Relaxed structures: AgZn2Ga

Films of AgZn2Ga with (110) faces were cut to different thicknesses. Each has the bulk's composition, and bare surfaces. The in-plane lattice was held at the bulk's, and all atoms relaxed.

AgZn2Ga (P4/mmm), relaxed in r2SCAN:
{"group": "P4/mmm", "cell": {"a": 3.399, "c": 5.44}, "sites": [["Ag", "1a", 0, 0, 0], ["Ga", "1b", 0, 0, 0.5], ["Zn", "2h", 0.5, 0.5, 0.253]]}

AgZn2Ga (P4/mmm), relaxed in PBEsol:
{"group": "P4/mmm", "cell": {"a": 3.375, "c": 5.409}, "sites": [["Ag", "1a", 0, 0, 0], ["Ga", "1b", 0, 0, 0.5], ["Zn", "2h", 0.5, 0.5, 0.2522]]}

AgZn2Ga (P4/mmm), relaxed in r2SCAN+D4+SOC:
{"group": "P4/mmm", "cell": {"a": 3.377, "c": 5.421}, "sites": [["Ag", "1a", 0, 0, 0], ["Ga", "1b", 0, 0, 0.5], ["Zn", "2h", 0.5, 0.5, 0.2533]]}

The (110) surface of AgZn2Ga (P4/mmm), 4.8 Å film, relaxed in r2SCAN:
8
Lattice="5.439 0 0 0 4.8074 0 0 0 15.3993" pbc="T T F"
Ag 0 2.404 6.359
Ga 2.719 2.404 6.411
Zn 1.344 0 6.517
Zn 4.095 0 6.517
Zn 1.344 2.404 8.883
Zn 4.095 2.404 8.883
Ag 0 0 9.04
Ga 2.719 0 8.989

The (110) surface of AgZn2Ga (P4/mmm), 4.8 Å film, relaxed in PBEsol:
8
Lattice="5.4082 0 0 0 4.7735 0 0 0 15.3993" pbc="T T F"
Ag 0 2.387 6.403
Ga 2.704 2.387 6.403
Zn 1.342 0 6.527
Zn 4.066 0 6.527
Zn 1.342 2.387 8.872
Zn 4.066 2.387 8.872
Ag 0 0 8.997
Ga 2.704 0 8.997

The (110) surface of AgZn2Ga (P4/mmm), 4.8 Å film, relaxed in r2SCAN+D4+SOC:
8
Lattice="5.4209 0 0 0 4.776 0 0 0 15.3993" pbc="T T F"
Ag 0 2.388 6.361
Ga 2.71 2.388 6.412
Zn 1.342 0 6.52
Zn 4.079 0 6.52
Zn 1.342 2.388 8.879
Zn 4.079 2.388 8.879
Ag 0 0 9.039
Ga 2.71 0 8.987

The (110) surface of AgZn2Ga (P4/mmm), 7.2 Å film, relaxed in r2SCAN:
12
Lattice="5.439 0 0 0 4.8074 0 0 0 17.7986" pbc="T T F"
Zn 1.375 0 6.394
Zn 4.064 0 6.394
Ga 2.719 2.404 6.382
Ag 0 2.404 6.494
Ag 0 0 8.899
Ga 2.719 0 8.899
Zn 1.392 2.404 8.899
Zn 4.047 2.404 8.899
Ag 0 2.404 11.305
Zn 1.375 0 11.404
Zn 4.064 0 11.404
Ga 2.719 2.404 11.417

The (110) surface of AgZn2Ga (P4/mmm), 7.2 Å film, relaxed in PBEsol:
12
Lattice="5.4082 0 0 0 4.7735 0 0 0 17.7986" pbc="T T F"
Zn 1.357 0 6.43
Zn 4.051 0 6.43
Ga 2.704 2.387 6.412
Ag 0 2.387 6.537
Ag 0 0 8.899
Ga 2.704 0 8.899
Zn 1.379 2.387 8.899
Zn 4.029 2.387 8.899
Ag 0 2.387 11.262
Zn 1.357 0 11.368
Zn 4.051 0 11.368
Ga 2.704 2.387 11.386

The (110) surface of AgZn2Ga (P4/mmm), 7.2 Å film, relaxed in r2SCAN+D4+SOC:
12
Lattice="5.4209 0 0 0 4.776 0 0 0 17.7986" pbc="T T F"
Zn 1.37 0 6.404
Zn 4.051 0 6.404
Ga 2.71 2.388 6.389
Ag 0 2.388 6.501
Ag 0 0 8.899
Ga 2.71 0 8.899
Zn 1.388 2.388 8.899
Zn 4.033 2.388 8.899
Ag 0 2.388 11.298
Zn 1.37 0 11.394
Zn 4.051 0 11.394
Ga 2.71 2.388 11.41

The (110) surface of AgZn2Ga (P4/mmm), 9.6 Å film, relaxed in r2SCAN:
16
Lattice="5.439 0 0 0 4.8074 0 0 0 20.1979" pbc="T T F"
Zn 1.337 0 6.409
Zn 4.102 0 6.409
Ag 0 2.404 6.436
Ga 2.719 2.404 6.371
Ga 2.719 0 8.845
Zn 1.388 2.404 8.835
Zn 4.051 2.404 8.835
Ag 0 0 8.998
Ag 0 2.404 11.2
Zn 1.388 0 11.362
Zn 4.051 0 11.362
Ga 2.719 2.404 11.353
Ag 0 0 13.762
Ga 2.719 0 13.827
Zn 1.337 2.404 13.789
Zn 4.102 2.404 13.789

The (110) surface of AgZn2Ga (P4/mmm), 9.6 Å film, relaxed in PBEsol:
16
Lattice="5.4082 0 0 0 4.7735 0 0 0 20.1979" pbc="T T F"
Zn 1.327 0 6.444
Zn 4.081 0 6.444
Ga 2.704 2.387 6.394
Ag 0 2.387 6.491
Ga 2.704 0 8.85
Zn 1.38 2.387 8.855
Zn 4.028 2.387 8.855
Ag 0 0 8.998
Ag 0 2.387 11.2
Zn 1.38 0 11.343
Zn 4.028 0 11.343
Ga 2.704 2.387 11.348
Ag 0 0 13.707
Ga 2.704 0 13.804
Zn 1.327 2.387 13.754
Zn 4.081 2.387 13.754

The (110) surface of AgZn2Ga (P4/mmm), 9.6 Å film, relaxed in r2SCAN+D4+SOC:
16
Lattice="5.4209 0 0 0 4.776 0 0 0 20.1979" pbc="T T F"
Zn 1.333 0 6.418
Zn 4.088 0 6.418
Ga 2.71 2.388 6.388
Ag 0 2.388 6.455
Zn 1.383 2.388 8.845
Zn 4.038 2.388 8.845
Ga 2.71 0 8.853
Ag 0 0 8.994
Ag 0 2.388 11.204
Ga 2.71 2.388 11.345
Zn 1.383 0 11.353
Zn 4.038 0 11.353
Ag 0 0 13.743
Ga 2.71 0 13.81
Zn 1.333 2.388 13.78
Zn 4.088 2.388 13.78
